TiZr2NbSi4 (R3m)

This crystal was modelled from TiZr2NbC4 (R3m; itself made from ZrC by substitution) by replacing C by Si.

VASP relaxed the cell in PBEsol, with PBE PAW potentials (Si, Ti_sv, Zr_sv, Nb_sv), a 520 eV cutoff, Gaussian smearing of 0.1 eV. A copy was also relaxed with the machine-learned potential PET-MAD-S 1.6.

Computing times, on virtual CPUs of a shared server
Method | k-points | One run
PBEsol (VASP) | 11×11×11 | 3.2 min on 4 CPUs
r2SCAN+rVV10 (VASP) | 11×11×11 | 8.3 min on 6 CPUs
PET-MAD-S 1.6 | n/a | under 1 s on 1 CPU
One run is the wall time to compute the 8-atom cell from scratch, at fixed geometry with those k-points, plus any analysis of its bands, orbitals and charges, which differs between methods.

The density of states is a broadened average over interpolated bands, and can be 20% or more from the value at the Fermi level itself.

The crystal is trigonal (R3m). Its primitive cell in JSON:
{"lattice_angstrom": [[-3.6891, 0.0, 0.0], [1.8445, -3.1948, 0.0], [1.8445, 1.0649, 11.9577]], "species": ["Si", "Si", "Si", "Si", "Ti", "Zr", "Zr", "Nb"], "fractional": [[0.2495, 0.6247, 0.8742], [0.7378, 0.8689, 0.6067], [0.2529, 0.1264, 0.3793], [0.7601, 0.3801, 0.1402], [0.9942, 0.4971, 0.4913], [0.0051, 0.0026, 0.0077], [0.4936, 0.2468, 0.7404], [0.5068, 0.7534, 0.2602]]}

Property | PBEsol | PET-MAD-S 1.6
Formation energy (eV/atom) | −0.567 | −0.551
Volume per atom (Å³) | 17.62 | 17.90
Bulk modulus (GPa) | n/a | 126
Density of states at E_F (states/eV per atom) | 0.37 | n/a

It has no band gap in PBEsol, and the states at the Fermi level are mainly Nb d, Zr d and Si p.

At 0 K, PET-MAD-S 1.6 finds no imaginary vibration in a supercell of 32 atoms.